Relaxed structures: RuAl

In RuAl, one Al atom in 16 was replaced by Nb, W or Re. All runs used one cell of 32 atoms, in which the atoms and the lattice relaxed.

Nb substituting for Al in RuAl (Pm-3m), 1 in 16, relaxed in r2SCAN:
{"group": "Fm-3m", "cell": {"a": 11.98}, "sites": [["Al", "4b", 0, 0, 0.5], ["Al", "8c", 0.25, 0.25, 0.25], ["Al", "24d", 0, 0.25, 0.25], ["Al", "24e", 0, 0, 0.2513], ["Nb", "4a", 0, 0, 0], ["Ru", "32f", 0.1251, 0.1251, 0.3749], ["Ru", "32f", 0.1264, 0.1264, 0.1264]]}

Nb substituting for Al in RuAl (Pm-3m), 1 in 16, relaxed in PBEsol:
{"group": "Fm-3m", "cell": {"a": 11.95}, "sites": [["Al", "4b", 0, 0, 0.5], ["Al", "8c", 0.25, 0.25, 0.25], ["Al", "24d", 0, 0.25, 0.25], ["Al", "24e", 0, 0, 0.2511], ["Nb", "4a", 0, 0, 0], ["Ru", "32f", 0.1251, 0.1251, 0.3749], ["Ru", "32f", 0.1264, 0.1264, 0.1264]]}

Nb substituting for Al in RuAl (Pm-3m), 1 in 16, relaxed in r2SCAN+SOC:
{"group": "Fm-3m", "cell": {"a": 11.98}, "sites": [["Al", "4b", 0, 0, 0.5], ["Al", "8c", 0.25, 0.25, 0.25], ["Al", "24d", 0, 0.25, 0.25], ["Al", "24e", 0, 0, 0.2513], ["Nb", "4a", 0, 0, 0], ["Ru", "32f", 0.1251, 0.1251, 0.3749], ["Ru", "32f", 0.1264, 0.1264, 0.1264]]}

Nb substituting for Al in RuAl (Pm-3m), 1 in 16, relaxed in HSE06:
{"group": "Fm-3m", "cell": {"a": 11.936}, "sites": [["Al", "4b", 0, 0, 0.5], ["Al", "8c", 0.25, 0.25, 0.25], ["Al", "24d", 0, 0.25, 0.25], ["Al", "24e", 0, 0, 0.2512], ["Nb", "4a", 0, 0, 0], ["Ru", "32f", 0.1252, 0.1252, 0.3748], ["Ru", "32f", 0.1262, 0.1262, 0.1262]]}

W substituting for Al in RuAl (Pm-3m), 1 in 16, relaxed in r2SCAN:
{"group": "Fm-3m", "cell": {"a": 11.961}, "sites": [["Al", "4b", 0, 0, 0.5], ["Al", "8c", 0.25, 0.25, 0.25], ["Al", "24d", 0, 0.25, 0.25], ["Al", "24e", 0, 0, 0.2519], ["Ru", "32f", 0.125, 0.125, 0.125], ["Ru", "32f", 0.1255, 0.1255, 0.3745], ["W", "4a", 0, 0, 0]]}

Re substituting for Al in RuAl (Pm-3m), 1 in 16, relaxed in r2SCAN:
{"group": "Fm-3m", "cell": {"a": 11.952}, "sites": [["Al", "4b", 0, 0, 0.5], ["Al", "8c", 0.25, 0.25, 0.25], ["Al", "24d", 0, 0.25, 0.25], ["Al", "24e", 0, 0, 0.2529], ["Re", "4a", 0, 0, 0], ["Ru", "32f", 0.1242, 0.1242, 0.1242], ["Ru", "32f", 0.1259, 0.1259, 0.3741]]}

Re substituting for Al in RuAl (Pm-3m), 1 in 16, relaxed in PBEsol:
{"group": "Fm-3m", "cell": {"a": 11.925}, "sites": [["Al", "4b", 0, 0, 0.5], ["Al", "8c", 0.25, 0.25, 0.25], ["Al", "24d", 0, 0.25, 0.25], ["Al", "24e", 0, 0, 0.2527], ["Re", "4a", 0, 0, 0], ["Ru", "32f", 0.1242, 0.1242, 0.1242], ["Ru", "32f", 0.1259, 0.1259, 0.3741]]}

Re substituting for Al in RuAl (Pm-3m), 1 in 16, relaxed in r2SCAN+SOC:
{"group": "Fm-3m", "cell": {"a": 11.953}, "sites": [["Al", "4b", 0, 0, 0.5], ["Al", "8c", 0.25, 0.25, 0.25], ["Al", "24d", 0, 0.25, 0.25], ["Al", "24e", 0, 0, 0.2529], ["Re", "4a", 0, 0, 0], ["Ru", "32f", 0.1242, 0.1242, 0.1242], ["Ru", "32f", 0.1259, 0.1259, 0.3741]]}

Re substituting for Al in RuAl (Pm-3m), 1 in 16, relaxed in HSE06:
{"group": "Fm-3m", "cell": {"a": 11.909}, "sites": [["Al", "4b", 0, 0, 0.5], ["Al", "8c", 0.25, 0.25, 0.25], ["Al", "24d", 0, 0.25, 0.25], ["Al", "24e", 0, 0, 0.2528], ["Re", "4a", 0, 0, 0], ["Ru", "32f", 0.1237, 0.1237, 0.1237], ["Ru", "32f", 0.1261, 0.1261, 0.3739]]}
